Relaxed structures: KYS2

Films of KYS2 with (11-20) faces were cut to different thicknesses. Each has the bulk's composition, and bare surfaces. The in-plane lattice was held at the bulk's, and all atoms relaxed.

The (11-20) surface of KYS2 (R-3m), 4.1 Å film, relaxed in PBE (GPAW):
8
Lattice="7.7106 -0.0018 0 -2.1211 6.6784 0 0 0 15.0257" pbc="T T F"
K 3.855 -0.001 6.348
S 1.011 1.942 6.414
S 4.578 4.735 6.414
Y -1.061 3.339 7.241
Y 0 0 7.785
S 5.639 1.396 8.611
S -0.049 5.281 8.611
K 2.795 3.338 8.678

The (11-20) surface of KYS2 (R-3m), 4.1 Å film, relaxed in PBEsol (SIESTA):
8
Lattice="7.6166 -0.0015 0 -2.095 6.5962 0 0 0 15.0257" pbc="T T F"
K 3.808 -0.001 6.369
S 1.024 1.893 6.431
S 4.498 4.702 6.431
Y -1.047 3.298 7.195
Y 0 0 7.83
S 5.545 1.404 8.594
S -0.024 5.191 8.594
K 2.761 3.297 8.657

The (11-20) surface of KYS2 (R-3m), 6.1 Å film, relaxed in PBE (GPAW):
12
Lattice="7.7106 -0.0018 0 -2.1211 6.6784 0 0 0 17.0514" pbc="T T F"
K 3.855 -0.001 6.259
S 0.911 1.685 6.48
S 4.678 4.991 6.48
Y -1.061 3.339 6.778
Y 0 0 8.526
S 5.495 1.694 8.526
K 2.795 3.338 8.526
S 0.095 4.983 8.526
Y -1.061 3.339 10.273
S 0.911 1.685 10.572
S 4.678 4.991 10.572
K 3.855 -0.001 10.792

The (11-20) surface of KYS2 (R-3m), 6.1 Å film, relaxed in PBEsol (SIESTA):
12
Lattice="7.6166 -0.0015 0 -2.095 6.5962 0 0 0 17.0514" pbc="T T F"
K 3.808 -0.001 6.316
S 0.917 1.658 6.505
S 4.605 4.936 6.505
Y -1.047 3.298 6.786
Y 0 0 8.526
S 5.417 1.672 8.526
K 2.761 3.297 8.526
S 0.104 4.922 8.526
Y -1.047 3.298 10.265
S 0.917 1.658 10.546
S 4.605 4.936 10.546
K 3.808 -0.001 10.735

The (11-20) surface of KYS2 (R-3m), 8.1 Å film, relaxed in PBE (GPAW):
16
Lattice="7.7106 -0.0018 0 -2.1211 6.6784 0 0 0 19.0771" pbc="T T F"
K 3.855 -0.001 6.314
S 0.922 1.712 6.427
S 4.668 4.965 6.427
Y -1.061 3.339 6.944
Y 0 0 8.256
K 2.795 3.338 8.368
S 5.545 1.69 8.599
S 0.044 4.987 8.599
S 1.105 1.648 10.478
S 4.485 5.029 10.478
K 3.855 -0.001 10.709
Y -1.061 3.339 10.821
Y 0 0 12.134
S 5.728 1.625 12.65
S -0.139 5.051 12.65
K 2.795 3.338 12.763

The (11-20) surface of KYS2 (R-3m), 8.1 Å film, relaxed in PBEsol (SIESTA):
16
Lattice="7.6166 -0.0015 0 -2.095 6.5962 0 0 0 19.0771" pbc="T T F"
K 3.808 -0.001 6.399
S 0.928 1.683 6.473
S 4.594 4.911 6.473
Y -1.047 3.298 6.956
Y 0 0 8.299
K 2.761 3.297 8.391
S 5.467 1.678 8.621
S 0.055 4.916 8.621
S 1.102 1.618 10.456
S 4.42 4.976 10.456
K 3.808 -0.001 10.686
Y -1.047 3.298 10.779
Y 0 0 12.121
S 5.642 1.613 12.605
S -0.12 4.981 12.605
K 2.761 3.297 12.678
